Relaxed structures: Sn

A uniaxial stress strained pure Sn along [001]. Positive strain is tensile. The atoms and the rest of the lattice relaxed, so that the only stress is the imposed one.

Sn (Ia-3), -2% uniaxial strain along [001], relaxed in PBEsol (VASP):
{"group": "Ibca", "cell": {"a": 7.79, "b": 7.998, "c": 8.002}, "sites": [["Sn", "16f", 0.1472, 0.1451, 0.1467]]}

Sn (Ia-3), -1% uniaxial strain along [001], relaxed in PBEsol (VASP):
{"group": "Ibca", "cell": {"a": 7.87, "b": 7.974, "c": 7.975}, "sites": [["Sn", "16f", 0.1469, 0.1458, 0.1466]]}

Sn (Ia-3), +1% uniaxial strain along [001], relaxed in PBEsol (VASP):
{"group": "Ibca", "cell": {"a": 7.924, "b": 7.926, "c": 8.029}, "sites": [["Sn", "16f", 0.1472, 0.1464, 0.1462]]}

Sn (Ia-3), +2% uniaxial strain along [001], relaxed in PBEsol (VASP):
{"group": "Ibca", "cell": {"a": 7.9, "b": 7.902, "c": 8.108}, "sites": [["Sn", "16f", 0.1479, 0.1463, 0.1458]]}

Sn (Ia-3), +2% uniaxial strain along [001], other dimensions held, relaxed in PBEsol (VASP):
{"group": "Ibca", "cell": {"a": 7.949, "b": 7.949, "c": 8.108}, "sites": [["Sn", "16f", 0.1479, 0.1467, 0.1463]]}
